Relaxed structures: YMnPdSi2

The outermost plane of Mn on both faces of a (100) film of YMnPdSi2 was replaced by Fe, Cu or Re. The film has 20 atoms in its cell. They relaxed, at the in-plane lattice that an earlier step gave it.

A (100) film of YMnPdSi2, about 8 Å thick, spin-polarized, relaxed in PBEsol:
20
Lattice="4.0064 0 0 0 9.794 0 0 0 19.0095" pbc="T T F"
Si 2.003 1.22 6.327
Si 2.003 8.619 6.395
Mn 0 2.468 6.509
Y 2.003 4.909 6.629
Pd 0 7.383 6.58
Mn 2.003 7.328 8.436
Pd 2.003 2.415 8.501
Si 0 6.034 8.512
Y 0 9.787 8.454
Si 0 3.703 8.56
Si 2.003 8.6 10.45
Si 2.003 1.137 10.497
Pd 0 7.312 10.509
Mn 0 2.431 10.573
Y 2.003 4.89 10.556
Y 0 0.012 12.381
Pd 2.003 2.486 12.429
Mn 2.003 7.366 12.5
Si 0 3.722 12.614
Si 0 6.117 12.682

A (100) film of YMnPdSi2, about 8 Å thick, spin-polarized, relaxed in r2SCAN (doubtful):
20
Lattice="4.0064 0 0 0 9.794 0 0 0 19.0095" pbc="T T F"
Si 2.003 1.148 6.263
Mn 0 2.492 6.263
Si 2.003 8.618 6.288
Y 2.003 4.963 6.545
Pd 0 7.372 6.574
Si 0 3.701 8.411
Y 0 0.009 8.451
Pd 2.003 2.392 8.464
Si 0 5.996 8.514
Mn 2.003 7.381 8.462
Si 2.003 1.099 10.496
Mn 0 2.484 10.548
Pd 0 7.289 10.545
Y 2.003 4.906 10.559
Si 2.003 8.598 10.598
Pd 2.003 2.475 12.435
Y 0 0.066 12.464
Si 0 3.721 12.722
Si 0 6.045 12.746
Mn 2.003 7.389 12.747

A (100) film of YMnPdSi2, about 8 Å thick, with Fe for the outermost Mn, spin-polarized, relaxed in PBEsol (doubtful):
20
Lattice="4.0064 0 0 0 9.794 0 0 0 19.315" pbc="T T F"
Si 2.003 1.407 6.543
Si 2.003 8.749 6.55
Pd 0 7.471 6.659
Y 2.003 4.6 6.766
Fe 0 2.422 6.898
Si 0 5.99 8.493
Mn 2.003 7.337 8.483
Y 0 0.054 8.609
Pd 2.003 2.389 8.832
Si 0 3.655 8.788
Pd 0 7.286 10.483
Si 2.003 8.552 10.527
Y 2.003 4.951 10.706
Si 2.003 1.093 10.822
Mn 0 2.44 10.833
Fe 2.003 7.319 12.417
Y 0 9.497 12.549
Pd 2.003 2.574 12.656
Si 0 3.852 12.765
Si 0 6.304 12.772

A (100) film of YMnPdSi2, about 8 Å thick, with Fe for the outermost Mn, spin-polarized, relaxed in r2SCAN (doubtful):
20
Lattice="4.0064 0 0 0 9.794 0 0 0 19.315" pbc="T T F"
Si 2.003 1.288 6.449
Si 2.003 8.734 6.416
Fe 0 2.436 6.643
Y 2.003 4.749 6.678
Pd 0 7.436 6.657
Si 0 5.971 8.54
Mn 2.003 7.377 8.514
Y 0 0.036 8.617
Si 0 3.672 8.633
Pd 2.003 2.375 8.75
Pd 0 7.272 10.565
Y 2.003 4.933 10.698
Si 2.003 8.569 10.682
Si 2.003 1.074 10.775
Mn 0 2.48 10.801
Y 0 9.646 12.637
Pd 2.003 2.539 12.658
Fe 2.003 7.333 12.673
Si 0 3.837 12.899
Si 0 6.185 12.866

A (100) film of YMnPdSi2, about 8 Å thick, with Cu for the outermost Mn, spin-polarized, relaxed in PBEsol:
20
Lattice="4.0064 0 0 0 9.794 0 0 0 19.315" pbc="T T F"
Si 2.003 1.351 6.504
Si 2.003 8.78 6.551
Pd 0 7.476 6.671
Cu 0 2.415 6.79
Y 2.003 4.68 6.78
Si 0 5.977 8.502
Mn 2.003 7.339 8.492
Y 0 0.031 8.657
Si 0 3.655 8.747
Pd 2.003 2.369 8.814
Pd 0 7.266 10.501
Si 2.003 8.552 10.568
Y 2.003 4.928 10.658
Si 2.003 1.08 10.813
Mn 0 2.442 10.823
Cu 2.003 7.312 12.525
Y 0 9.577 12.535
Pd 2.003 2.579 12.644
Si 0 3.883 12.764
Si 0 6.248 12.811

A (100) film of YMnPdSi2, about 8 Å thick, with Cu for the outermost Mn, spin-polarized, relaxed in r2SCAN:
20
Lattice="4.0064 0 0 0 9.794 0 0 0 19.315" pbc="T T F"
Si 2.003 8.824 6.403
Si 2.003 1.361 6.461
Pd 0 7.496 6.617
Cu 0 2.402 6.745
Y 2.003 4.622 6.712
Si 0 5.943 8.444
Mn 2.003 7.368 8.443
Y 0 0.049 8.643
Si 0 3.65 8.696
Pd 2.003 2.358 8.846
Pd 0 7.255 10.469
Si 2.003 8.547 10.619
Y 2.003 4.946 10.672
Si 2.003 1.046 10.871
Mn 0 2.471 10.872
Cu 2.003 7.299 12.57
Y 0 9.519 12.603
Pd 2.003 2.599 12.698
Si 0 3.927 12.912
Si 0 6.258 12.854

A (100) film of YMnPdSi2, about 8 Å thick, with Re for the outermost Mn, spin-polarized, relaxed in PBEsol:
20
Lattice="4.0064 0 0 0 9.794 0 0 0 19.315" pbc="T T F"
Si 2.003 1.286 6.469
Si 2.003 8.615 6.644
Re 0 2.546 6.674
Y 2.003 4.8 6.715
Pd 0 7.389 6.696
Y 0 0.045 8.585
Si 0 6.049 8.616
Mn 2.003 7.283 8.562
Pd 2.003 2.412 8.717
Si 0 3.647 8.789
Si 2.003 8.544 10.526
Pd 0 7.309 10.598
Si 2.003 1.152 10.699
Y 2.003 4.942 10.73
Mn 0 2.386 10.753
Pd 2.003 2.492 12.619
Re 2.003 7.443 12.641
Y 0 9.697 12.6
Si 0 3.718 12.671
Si 0 6.183 12.846

A (100) film of YMnPdSi2, about 8 Å thick, with Re for the outermost Mn, spin-polarized, relaxed in r2SCAN (doubtful):
20
Lattice="4.0064 0 0 0 9.794 0 0 0 19.315" pbc="T T F"
Si 2.003 1.273 6.386
Si 2.003 8.676 6.401
Re 0 2.491 6.601
Y 2.003 4.751 6.631
Pd 0 7.419 6.666
Mn 2.003 7.376 8.512
Y 0 0.059 8.576
Si 0 5.98 8.562
Pd 2.003 2.385 8.722
Si 0 3.662 8.663
Pd 0 7.282 10.593
Y 2.003 4.956 10.739
Si 2.003 8.559 10.652
Si 2.003 1.083 10.753
Mn 0 2.479 10.803
Pd 2.003 2.522 12.65
Re 2.003 7.388 12.714
Y 0 9.648 12.684
Si 0 3.779 12.914
Si 0 6.17 12.929
